Relaxed structures: NiIr2Si2

Superlattices of NiIr2Si2 and CoIr2Si2 were built with (0001) interfaces. Each has n planes of Ni and then n of Co, and n was varied. Indices refer to the conventional cell of the ordered crystal (P-3m1). Each stands free: its atoms and lattice relaxed, so the two kinds of layer share one in-plane lattice. The two pure crystals are given unstrained, in the same structure.

NiIr2Si2 (P-3m1), relaxed in r2SCAN (our DFT code):
{"group": "P-3m1", "cell": {"a": 3.932, "c": 5.003}, "sites": [["Ir", "2d", "1/3", "2/3", 0.3167], ["Ni", "1a", 0, 0, 0], ["Si", "2d", "1/3", "2/3", 0.816]]}

NiIr2Si2 (P-3m1), relaxed in AM05 (VASP):
{"group": "P-3m1", "cell": {"a": 3.921, "c": 4.983}, "sites": [["Ir", "2d", "1/3", "2/3", 0.3188], ["Ni", "1a", 0, 0, 0], ["Si", "2d", "1/3", "2/3", 0.8188]]}

NiIr2Si2 (P-3m1), relaxed in r2SCAN+rVV10 (our DFT code):
{"group": "P-3m1", "cell": {"a": 3.922, "c": 4.991}, "sites": [["Ir", "2d", "1/3", "2/3", 0.3175], ["Ni", "1a", 0, 0, 0], ["Si", "2d", "1/3", "2/3", 0.8168]]}

NiIr2Si2 (P-3m1), relaxed in OFR2 (VASP):
{"group": "P-3m1", "cell": {"a": 3.933, "c": 5.0}, "sites": [["Ir", "2d", "1/3", "2/3", 0.3167], ["Ni", "1a", 0, 0, 0], ["Si", "2d", "1/3", "2/3", 0.8154]]}

CoNiIr4Si4 (P-3m1), 1 + 1 superlattice, relaxed in PBEsol (our DFT code):
{"group": "P-3m1", "cell": {"a": 3.905, "c": 9.985}, "sites": [["Co", "1a", 0, 0, 0], ["Ir", "2d", "1/3", "2/3", 0.1614], ["Ir", "2d", "1/3", "2/3", 0.6588], ["Ni", "1b", 0, 0, 0.5], ["Si", "2d", "1/3", "2/3", 0.4078], ["Si", "2d", "1/3", "2/3", 0.9107]]}

CoNiIr4Si4 (P-3m1), 1 + 1 superlattice, relaxed in AM05 (VASP):
{"group": "P-3m1", "cell": {"a": 3.902, "c": 9.964}, "sites": [["Co", "1a", 0, 0, 0], ["Ir", "2d", "1/3", "2/3", 0.1617], ["Ir", "2d", "1/3", "2/3", 0.6593], ["Ni", "1b", 0, 0, 0.5], ["Si", "2d", "1/3", "2/3", 0.4088], ["Si", "2d", "1/3", "2/3", 0.9116]]}

CoNiIr4Si4 (P-3m1), 1 + 1 superlattice, relaxed in r2SCAN+rVV10 (our DFT code):
{"group": "P-3m1", "cell": {"a": 3.906, "c": 9.969}, "sites": [["Co", "1a", 0, 0, 0], ["Ir", "2d", "1/3", "2/3", 0.1607], ["Ir", "2d", "1/3", "2/3", 0.6586], ["Ni", "1b", 0, 0, 0.5], ["Si", "2d", "1/3", "2/3", 0.4075], ["Si", "2d", "1/3", "2/3", 0.9104]]}

CoNiIr4Si4 (P-3m1), 1 + 1 superlattice, relaxed in OFR2 (VASP):
{"group": "P-3m1", "cell": {"a": 3.914, "c": 9.992}, "sites": [["Co", "1a", 0, 0, 0], ["Ir", "2d", "1/3", "2/3", 0.1605], ["Ir", "2d", "1/3", "2/3", 0.6583], ["Ni", "1b", 0, 0, 0.5], ["Si", "2d", "1/3", "2/3", 0.407], ["Si", "2d", "1/3", "2/3", 0.9099]]}

CoNiIr4Si4 (P-3m1), 1 + 1 superlattice, relaxed in HSE06 (our DFT code):
{"group": "P-3m1", "cell": {"a": 3.915, "c": 9.91}, "sites": [["Co", "1a", 0, 0, 0], ["Ir", "2d", "1/3", "2/3", 0.1593], ["Ir", "2d", "1/3", "2/3", 0.6577], ["Ni", "1b", 0, 0, 0.5], ["Si", "2d", "1/3", "2/3", 0.406], ["Si", "2d", "1/3", "2/3", 0.9094]]}

CoNiIr4Si4 (P-3m1), 2 + 2 superlattice, relaxed in r2SCAN (our DFT code):
{"group": "P-3m1", "cell": {"a": 3.917, "c": 19.982}, "sites": [["Co", "2c", 0, 0, 0.1257], ["Ir", "2d", "1/3", "2/3", 0.205], ["Ir", "2d", "1/3", "2/3", 0.4544], ["Ir", "2d", "1/3", "2/3", 0.7043], ["Ir", "2d", "1/3", "2/3", 0.9549], ["Ni", "2c", 0, 0, 0.3752], ["Si", "2d", "1/3", "2/3", 0.0792], ["Si", "2d", "1/3", "2/3", 0.328], ["Si", "2d", "1/3", "2/3", 0.5793], ["Si", "2d", "1/3", "2/3", 0.8307]]}

CoNiIr4Si4 (P-3m1), 2 + 2 superlattice, relaxed in PBEsol (our DFT code):
{"group": "P-3m1", "cell": {"a": 3.907, "c": 19.962}, "sites": [["Co", "2c", 0, 0, 0.1257], ["Ir", "2d", "1/3", "2/3", 0.2055], ["Ir", "2d", "1/3", "2/3", 0.4548], ["Ir", "2d", "1/3", "2/3", 0.7046], ["Ir", "2d", "1/3", "2/3", 0.9553], ["Ni", "2c", 0, 0, 0.3752], ["Si", "2d", "1/3", "2/3", 0.0796], ["Si", "2d", "1/3", "2/3", 0.3284], ["Si", "2d", "1/3", "2/3", 0.5796], ["Si", "2d", "1/3", "2/3", 0.831]]}

CoNiIr4Si4 (P-3m1), 2 + 2 superlattice, relaxed in AM05 (VASP):
{"group": "P-3m1", "cell": {"a": 3.903, "c": 19.923}, "sites": [["Co", "2c", 0, 0, 0.1257], ["Ir", "2d", "1/3", "2/3", 0.2057], ["Ir", "2d", "1/3", "2/3", 0.455], ["Ir", "2d", "1/3", "2/3", 0.7049], ["Ir", "2d", "1/3", "2/3", 0.9556], ["Ni", "2c", 0, 0, 0.3751], ["Si", "2d", "1/3", "2/3", 0.08], ["Si", "2d", "1/3", "2/3", 0.3289], ["Si", "2d", "1/3", "2/3", 0.58], ["Si", "2d", "1/3", "2/3", 0.8313]]}

CoNiIr4Si4 (P-3m1), 2 + 2 superlattice, relaxed in r2SCAN+rVV10 (our DFT code):
{"group": "P-3m1", "cell": {"a": 3.907, "c": 19.937}, "sites": [["Co", "2c", 0, 0, 0.1257], ["Ir", "2d", "1/3", "2/3", 0.2052], ["Ir", "2d", "1/3", "2/3", 0.4546], ["Ir", "2d", "1/3", "2/3", 0.7044], ["Ir", "2d", "1/3", "2/3", 0.955], ["Ni", "2c", 0, 0, 0.3752], ["Si", "2d", "1/3", "2/3", 0.0794], ["Si", "2d", "1/3", "2/3", 0.3283], ["Si", "2d", "1/3", "2/3", 0.5795], ["Si", "2d", "1/3", "2/3", 0.8309]]}

CoNiIr4Si4 (P-3m1), 2 + 2 superlattice, relaxed in OFR2 (VASP):
{"group": "P-3m1", "cell": {"a": 3.915, "c": 19.978}, "sites": [["Co", "2c", 0, 0, 0.1257], ["Ir", "2d", "1/3", "2/3", 0.205], ["Ir", "2d", "1/3", "2/3", 0.4544], ["Ir", "2d", "1/3", "2/3", 0.7043], ["Ir", "2d", "1/3", "2/3", 0.9549], ["Ni", "2c", 0, 0, 0.3751], ["Si", "2d", "1/3", "2/3", 0.0791], ["Si", "2d", "1/3", "2/3", 0.328], ["Si", "2d", "1/3", "2/3", 0.5792], ["Si", "2d", "1/3", "2/3", 0.8306]]}

CoNiIr4Si4 (P-3m1), 2 + 2 superlattice, relaxed in HSE06 (our DFT code):
{"group": "P-3m1", "cell": {"a": 3.915, "c": 19.831}, "sites": [["Co", "2c", 0, 0, 0.1257], ["Ir", "2d", "1/3", "2/3", 0.2046], ["Ir", "2d", "1/3", "2/3", 0.4543], ["Ir", "2d", "1/3", "2/3", 0.7039], ["Ir", "2d", "1/3", "2/3", 0.9542], ["Ni", "2c", 0, 0, 0.3756], ["Si", "2d", "1/3", "2/3", 0.0785], ["Si", "2d", "1/3", "2/3", 0.3274], ["Si", "2d", "1/3", "2/3", 0.579], ["Si", "2d", "1/3", "2/3", 0.8305]]}

CoIr2Si2 (P-3m1), relaxed in PBEsol (our DFT code):
{"group": "P-3m1", "cell": {"a": 3.89, "c": 4.991}, "sites": [["Co", "1a", 0, 0, 0], ["Ir", "2d", "1/3", "2/3", 0.3222], ["Si", "2d", "1/3", "2/3", 0.8205]]}

CoIr2Si2 (P-3m1), relaxed in AM05 (VASP):
{"group": "P-3m1", "cell": {"a": 3.886, "c": 4.982}, "sites": [["Co", "1a", 0, 0, 0], ["Ir", "2d", "1/3", "2/3", 0.323], ["Si", "2d", "1/3", "2/3", 0.8223]]}

CoIr2Si2 (P-3m1), relaxed in r2SCAN+rVV10 (our DFT code):
{"group": "P-3m1", "cell": {"a": 3.892, "c": 4.982}, "sites": [["Co", "1a", 0, 0, 0], ["Ir", "2d", "1/3", "2/3", 0.3208], ["Si", "2d", "1/3", "2/3", 0.8196]]}

CoIr2Si2 (P-3m1), relaxed in OFR2 (VASP):
{"group": "P-3m1", "cell": {"a": 3.899, "c": 4.993}, "sites": [["Co", "1a", 0, 0, 0], ["Ir", "2d", "1/3", "2/3", 0.3206], ["Si", "2d", "1/3", "2/3", 0.8188]]}

CoIr2Si2 (P-3m1), relaxed in HSE06 (our DFT code):
{"group": "P-3m1", "cell": {"a": 3.902, "c": 4.95}, "sites": [["Co", "1a", 0, 0, 0], ["Ir", "2d", "1/3", "2/3", 0.3179], ["Si", "2d", "1/3", "2/3", 0.8168]]}
